Relaxed structures: PbSiO4

In PbSiO4, every Si atom was replaced by C or Ge. Each began in the structure of PbSiO4, and the atoms and the lattice relaxed within its symmetry.

PbSiO4 (I41md), unstable to distortion according to a learned potential, relaxed in PBE (VASP):
{"group": "I4_1md", "cell": {"a": 6.694, "c": 6.117}, "sites": [["O", "8b", 0, 0.1803, 0.7917], ["O", "8b", 0, 0.1858, 0.2099], ["Pb", "4a", 0, 0, 0.4995], ["Si", "4a", 0, 0, 0.9973]]}

PbGeO4 (I41md), held on the lattice of PbSiO4, relaxed in PBE (VASP):
{"group": "I4_1md", "cell": {"a": 6.694, "c": 6.117}, "sites": [["Ge", "4a", 0, 0, 0.9987], ["O", "8b", 0, 0.1871, 0.778], ["O", "8b", 0, 0.1951, 0.2233], ["Pb", "4a", 0, 0, 0.4987]]}
